Relaxed structures: CdSnP2

The amount of Te in CdSnP2 was varied, by putting it in place of one P atom (next to 3 Cd and 1 Sn) in cells of 28, 16 and 8 atoms. In each cell the atoms and the lattice relaxed.

CdSnP2 (R3m), relaxed in PBEsol (VASP):
{"group": "R3m", "cell": {"a": 4.167, "c": 20.208}, "sites": [["Cd", "3a", 0, 0, 0.4924], ["P", "3a", 0, 0, 0.1282], ["P", "3a", 0, 0, 0.6224], ["Sn", "3a", 0, 0, 0.007]]}

Te substituting for P (next to 3 Cd and 1 Sn) in CdSnP2 (R3m), 7.14% Te, relaxed in PBEsol (VASP):
{"group": "R3", "cell": {"a": 11.174, "c": 20.252}, "sites": [["Cd", "3a", 0, 0, 0.2224], ["Cd", "9b", 0.0458, 0.2378, 0.8886], ["Cd", "9b", 0.1211, 0.7211, 0.2178], ["P", "3a", 0, 0, 0.0916], ["P", "9b", 0.0416, 0.2337, 0.254], ["P", "9b", 0.0502, 0.2444, 0.759], ["P", "9b", 0.1418, 0.715, 0.09], ["P", "9b", 0.146, 0.7122, 0.5859], ["Sn", "3a", 0, 0, 0.7199], ["Sn", "9b", 0.0479, 0.2382, 0.3752], ["Sn", "9b", 0.1437, 0.7126, 0.7071], ["Te", "3a", 0, 0, 0.5834]]}

Te substituting for P (next to 3 Cd and 1 Sn) in CdSnP2 (R3m), 12.5% Te, relaxed in PBEsol (VASP):
{"group": "R3m", "cell": {"a": 8.531, "c": 20.269}, "sites": [["Cd", "3a", 0, 0, 0.5052], ["Cd", "9b", 0.1841, 0.3683, 0.8377], ["P", "3a", 0, 0, 0.3761], ["P", "9b", 0.0035, 0.5018, 0.3763], ["P", "9b", 0.1703, 0.3405, 0.2067], ["Sn", "3a", 0, 0, 0.0036], ["Sn", "9b", 0.0021, 0.5011, 0.9952], ["Te", "3a", 0, 0, 0.8676]]}

Te substituting for P (next to 3 Cd and 1 Sn) in CdSnP2 (R3m), 25% Te, relaxed in PBEsol (VASP):
8
Lattice="2.1653 3.7504 0 -2.1653 3.7504 0 2.1653 -1.2501 13.839" pbc="T T T"
P 0 2.5 0.649
Cd 0 2.5 3.162
Te 0 5 4.386
Sn 2.165 1.25 7.273
P 2.165 3.75 7.996
Cd 2.165 3.75 10.646
P 0 2.5 11.12
Sn 0 2.5 13.584
